Trigonal InCdBiBr6 from first principles

This crystal was built from TlCdSbCl6 (P312) by replacing Sb by Bi, then replacing Tl by In, then replacing Cl by Br.

Method
HSE06: hybrid DFT (our DFT code), gave the structure
r2SCAN: meta-GGA DFT (our DFT code), relaxed for itself
r2SCAN+SOC: meta-GGA DFT (our DFT code), relaxed for itself

Computing times, on virtual CPUs of a shared AMD EPYC server
Method | k-points | One run
HSE06 (our DFT code) | 4×4×4 | 90 s on 2 CPUs
r2SCAN (our DFT code) | 4×4×4 | 55 s on 1 CPU
r2SCAN+SOC (our DFT code) | 4×4×4 | 71 s on 2 CPUs
DD-r2SCANH (VASP) | 3×3×2 | not given
One run is the wall time to compute the 9-atom cell from scratch, at fixed geometry with those k-points, plus any analysis of its bands, orbitals and charges, which differs between methods. One run of DD-r2SCANH (VASP) leaves out the run for its permittivity.

The formation energy's elemental references include the Br2 molecule.

Properties
Property | Method and value
Band gap (eV) | HSE06 gives 3.34, r2SCAN gives 2.66, r2SCAN+SOC gives 1.63
Formation energy (eV/atom) | HSE06 gives −0.910, r2SCAN gives −1.008, r2SCAN+SOC gives −0.962
Volume per atom (Å³) | HSE06 gives 37.51, r2SCAN gives 36.37, r2SCAN+SOC gives 36.31
Harmonic-mean electron mass (m_e) | r2SCAN gives 0.972, r2SCAN+SOC gives 1.006
Harmonic-mean hole mass (m_e) | r2SCAN gives 0.69, r2SCAN+SOC gives 0.67

In HSE06 the gap is indirect.

Stability
At 0 K, HSE06 finds no imaginary vibration at the zone centre, though PBEsol in our DFT code finds a vibration that is very soft or unstable.

Structure
{"space_group": "P312 (No. 149)", "abc_angstrom": [7.305, 7.305, 7.306], "angles": [90, 90, 120], "sites": [["Br", "6l", 0.0079, 0.3699, 0.2776], ["Cd", "1d", 0.3333, 0.6667, 0.5], ["Bi", "1f", 0.6667, 0.3333, 0.5], ["In", "1a", 0, 0, 0]]}

Cd has 6 Br at 2.80 Å; In has 6 Br at 3.36 Å; Bi has 6 Br at 2.87 Å.